Relaxed structures: Ba3SrNb2O9

In Ba3SrNb2O9, a fraction x of the Nb atoms was replaced by Ta. Every composition used one cell of 15 atoms with 2 of these sites, and the atoms and the lattice relaxed.

Ba3SrNb2O9 (P-3m1), relaxed in PBEsol (VASP):
{"group": "P-3m1", "cell": {"a": 5.899, "c": 7.709}, "sites": [["Ba", "1a", 0, 0, 0], ["Ba", "2d", "1/3", "2/3", 0.7147], ["Nb", "2d", "1/3", "2/3", 0.1679], ["O", "3e", 0, 0.5, 0], ["O", "6i", 0.1748, 0.3497, 0.2939], ["Sr", "1b", 0, 0, 0.5]]}

Ba3SrTaNbO9 (P3m1), relaxed in PBEsol (VASP):
{"group": "P3m1", "cell": {"a": 5.906, "c": 7.677}, "sites": [["Ba", "1a", 0, 0, 0.9983], ["Ba", "1b", "1/3", "2/3", 0.7097], ["Ba", "1c", "2/3", "1/3", 0.2929], ["Nb", "1b", "1/3", "2/3", 0.1681], ["O", "3d", 0.1753, 0.3505, 0.2943], ["O", "3d", 0.3502, 0.1751, 0.7041], ["O", "3d", 0.5007, 0.0014, 0.9999], ["Sr", "1a", 0, 0, 0.501], ["Ta", "1c", "2/3", "1/3", 0.8352]]}

Ba3SrTa2O9 (P-3m1), relaxed in PBEsol (VASP):
{"group": "P-3m1", "cell": {"a": 5.913, "c": 7.639}, "sites": [["Ba", "1a", 0, 0, 0], ["Ba", "2d", "1/3", "2/3", 0.701], ["O", "3e", 0, 0.5, 0], ["O", "6i", 0.1756, 0.3513, 0.2966], ["Sr", "1b", 0, 0, 0.5], ["Ta", "2d", "1/3", "2/3", 0.1648]]}
